Relaxed structures: Li2PbGeS3Se

Biaxial strain was applied to Li2PbGeS3Se in the (010) plane. Positive strain is tensile. Indices refer to the conventional cell of the ordered crystal (Cm). On the tetragonal axes of the simpler crystal in which S and Se aren't told apart, (010) is of the type {110}. The atoms and the rest of the lattice relaxed, so that the only stress is the imposed one.

Li2PbGeS3Se (Cm), relaxed in LDA (SIESTA):
{"group": "Cm", "cell": {"a": 7.686, "b": 9.101, "c": 6.026, "beta": 128.85}, "sites": [["Ge", "2a", 0.0272, 0, 0.5172], ["Li", "4b", 0.4908, 0.2588, 0.0004], ["Pb", "2a", 0.0022, 0.5, 0.4829], ["S", "2a", 0.0562, 0, 0.91], ["S", "4b", 0.1891, 0.2006, 0.5056], ["Se", "2a", 0.1488, 0.5, 0.0964]]}

Li2PbGeS3Se (Cm), -2% biaxial strain in the (010) plane, relaxed in r2SCAN (our DFT code):
{"group": "Cm", "cell": {"a": 7.85, "b": 9.387, "c": 6.015, "beta": 129.87}, "sites": [["Ge", "2a", 0.0255, 0, 0.5163], ["Li", "4b", 0.0046, 0.2418, 0.9994], ["Pb", "2a", 0.0015, 0.5, 0.4794], ["S", "2a", 0.0553, 0, 0.9076], ["S", "4b", 0.1769, 0.1964, 0.5058], ["Se", "2a", 0.149, 0.5, 0.1046]]}

Li2PbGeS3Se (Cm), -2% biaxial strain in the (010) plane, relaxed in PBEsol (our DFT code):
{"group": "Cm", "cell": {"a": 7.624, "b": 9.347, "c": 5.941, "beta": 129.17}, "sites": [["Ge", "2a", 0.0257, 0, 0.5156], ["Li", "4b", 0.0031, 0.2417, 0.0001], ["Pb", "2a", 0.0042, 0.5, 0.4859], ["S", "2a", 0.0493, 0, 0.9069], ["S", "4b", 0.1825, 0.1979, 0.5058], ["Se", "2a", 0.1439, 0.5, 0.0981]]}

Li2PbGeS3Se (Cm), -2% biaxial strain in the (010) plane, relaxed in LDA (SIESTA):
{"group": "Cm", "cell": {"a": 7.532, "b": 9.274, "c": 5.905, "beta": 128.85}, "sites": [["Ge", "2a", 0.027, 0, 0.517], ["Li", "4b", 0.0014, 0.242, 0.0004], ["Pb", "2a", 0.0047, 0.5, 0.4866], ["S", "2a", 0.0468, 0, 0.9091], ["S", "4b", 0.1859, 0.2004, 0.5058], ["Se", "2a", 0.1413, 0.5, 0.0933]]}

Li2PbGeS3Se (Cm), -1% biaxial strain in the (010) plane, relaxed in r2SCAN (our DFT code):
{"group": "Cm", "cell": {"a": 7.931, "b": 9.312, "c": 6.076, "beta": 129.87}, "sites": [["Ge", "2a", 0.0257, 0, 0.5169], ["Li", "4b", 0.0012, 0.2414, 0.9993], ["Pb", "2a", 0.4991, 0, 0.4752], ["S", "2a", 0.0599, 0, 0.9087], ["S", "4b", 0.1775, 0.1967, 0.5056], ["Se", "2a", 0.1523, 0.5, 0.1079]]}

Li2PbGeS3Se (Cm), -1% biaxial strain in the (010) plane, relaxed in PBEsol (our DFT code):
{"group": "Cm", "cell": {"a": 7.702, "b": 9.264, "c": 6.001, "beta": 129.17}, "sites": [["Ge", "2a", 0.0259, 0, 0.516], ["Li", "4b", 0.4984, 0.2587, 0], ["Pb", "2a", 0.0026, 0.5, 0.4833], ["S", "2a", 0.054, 0, 0.9075], ["S", "4b", 0.1837, 0.1981, 0.5056], ["Se", "2a", 0.1475, 0.5, 0.1004]]}

Li2PbGeS3Se (Cm), -1% biaxial strain in the (010) plane, relaxed in LDA (SIESTA):
{"group": "Cm", "cell": {"a": 7.609, "b": 9.187, "c": 5.966, "beta": 128.85}, "sites": [["Ge", "2a", 0.0271, 0, 0.5171], ["Li", "4b", 0.4956, 0.2584, 0.0004], ["Pb", "2a", 0.0038, 0.5, 0.4848], ["S", "2a", 0.0517, 0, 0.9096], ["S", "4b", 0.1877, 0.2004, 0.5057], ["Se", "2a", 0.1451, 0.5, 0.0948]]}

Li2PbGeS3Se (Cm), +1% biaxial strain in the (010) plane, relaxed in r2SCAN (our DFT code):
{"group": "Cm", "cell": {"a": 8.091, "b": 9.181, "c": 6.199, "beta": 129.87}, "sites": [["Ge", "2a", 0.0262, 0, 0.5191], ["Li", "4b", 0.4963, 0.2593, 0.9986], ["Pb", "2a", 0.4945, 0, 0.4633], ["S", "2a", 0.0689, 0, 0.9117], ["S", "4b", 0.177, 0.1974, 0.5052], ["Se", "2a", 0.1582, 0.5, 0.1167]]}

Li2PbGeS3Se (Cm), +1% biaxial strain in the (010) plane, relaxed in PBEsol (our DFT code):
{"group": "Cm", "cell": {"a": 7.858, "b": 9.108, "c": 6.122, "beta": 129.17}, "sites": [["Ge", "2a", 0.0265, 0, 0.5174], ["Li", "4b", 0.4915, 0.2595, 0.9996], ["Pb", "2a", 0.4968, 0, 0.4752], ["S", "2a", 0.0634, 0, 0.9095], ["S", "4b", 0.1849, 0.1988, 0.5054], ["Se", "2a", 0.1546, 0.5, 0.1064]]}

Li2PbGeS3Se (Cm), +1% biaxial strain in the (010) plane, relaxed in LDA (SIESTA):
{"group": "Cm", "cell": {"a": 7.763, "b": 9.019, "c": 6.086, "beta": 128.85}, "sites": [["Ge", "2a", 0.0273, 0, 0.5175], ["Li", "4b", 0.4871, 0.2592, 0.0003], ["Pb", "2a", 0.4998, 0, 0.4805], ["S", "2a", 0.0607, 0, 0.9104], ["S", "4b", 0.1899, 0.201, 0.5056], ["Se", "2a", 0.1523, 0.5, 0.0981]]}

Li2PbGeS3Se (Cm), +2% biaxial strain in the (010) plane, relaxed in r2SCAN (our DFT code):
{"group": "Cm", "cell": {"a": 8.171, "b": 9.125, "c": 6.26, "beta": 129.87}, "sites": [["Ge", "2a", 0.0265, 0, 0.5205], ["Li", "4b", 0.4946, 0.2598, 0.9982], ["Pb", "2a", 0.4925, 0, 0.456], ["S", "2a", 0.0731, 0, 0.9133], ["S", "4b", 0.1761, 0.1977, 0.505], ["Se", "2a", 0.1608, 0.5, 0.1221]]}

Li2PbGeS3Se (Cm), +2% biaxial strain in the (010) plane, relaxed in PBEsol (our DFT code):
{"group": "Cm", "cell": {"a": 7.936, "b": 9.036, "c": 6.183, "beta": 129.17}, "sites": [["Ge", "2a", 0.027, 0, 0.5184], ["Li", "4b", 0.489, 0.2599, 0.9993], ["Pb", "2a", 0.4934, 0, 0.4698], ["S", "2a", 0.0681, 0, 0.9108], ["S", "4b", 0.1849, 0.1993, 0.5052], ["Se", "2a", 0.158, 0.5, 0.1103]]}

Li2PbGeS3Se (Cm), +2% biaxial strain in the (010) plane, relaxed in LDA (SIESTA):
{"group": "Cm", "cell": {"a": 7.84, "b": 8.936, "c": 6.146, "beta": 128.85}, "sites": [["Ge", "2a", 0.0275, 0, 0.5179], ["Li", "4b", 0.4839, 0.2597, 0.0002], ["Pb", "2a", 0.4967, 0, 0.4778], ["S", "2a", 0.0652, 0, 0.9111], ["S", "4b", 0.1905, 0.2016, 0.5057], ["Se", "2a", 0.156, 0.5, 0.0999]]}

Li2PbGeS3Se (Cm), +2% biaxial strain in the (010) plane, other dimensions held, relaxed in r2SCAN (our DFT code):
{"group": "Cm", "cell": {"a": 8.171, "b": 9.243, "c": 6.26, "beta": 129.87}, "sites": [["Ge", "2a", 0.0269, 0, 0.5214], ["Li", "4b", 0.4967, 0.2597, 0.9977], ["Pb", "2a", 0.4933, 0, 0.4532], ["S", "2a", 0.0727, 0, 0.914], ["S", "4b", 0.1742, 0.1966, 0.5045], ["Se", "2a", 0.1597, 0.5, 0.1255]]}

Li2PbGeS3Se (Cm), +2% biaxial strain in the (010) plane, other dimensions held, relaxed in PBEsol (our DFT code):
{"group": "Cm", "cell": {"a": 7.936, "b": 9.184, "c": 6.183, "beta": 129.17}, "sites": [["Ge", "2a", 0.0274, 0, 0.5193], ["Li", "4b", 0.4928, 0.2597, 0.9986], ["Pb", "2a", 0.4925, 0, 0.4665], ["S", "2a", 0.0666, 0, 0.911], ["S", "4b", 0.1829, 0.1977, 0.5048], ["Se", "2a", 0.1564, 0.5, 0.1149]]}

Li2PbGeS3Se (Cm), +2% biaxial strain in the (010) plane, other dimensions held, relaxed in LDA (SIESTA):
{"group": "Cm", "cell": {"a": 7.84, "b": 9.101, "c": 6.146, "beta": 128.85}, "sites": [["Ge", "2a", 0.0275, 0, 0.5183], ["Li", "4b", 0.489, 0.2594, 0.9996], ["Pb", "2a", 0.4964, 0, 0.4767], ["S", "2a", 0.0618, 0, 0.9097], ["S", "4b", 0.1884, 0.1997, 0.5054], ["Se", "2a", 0.1538, 0.5, 0.1038]]}
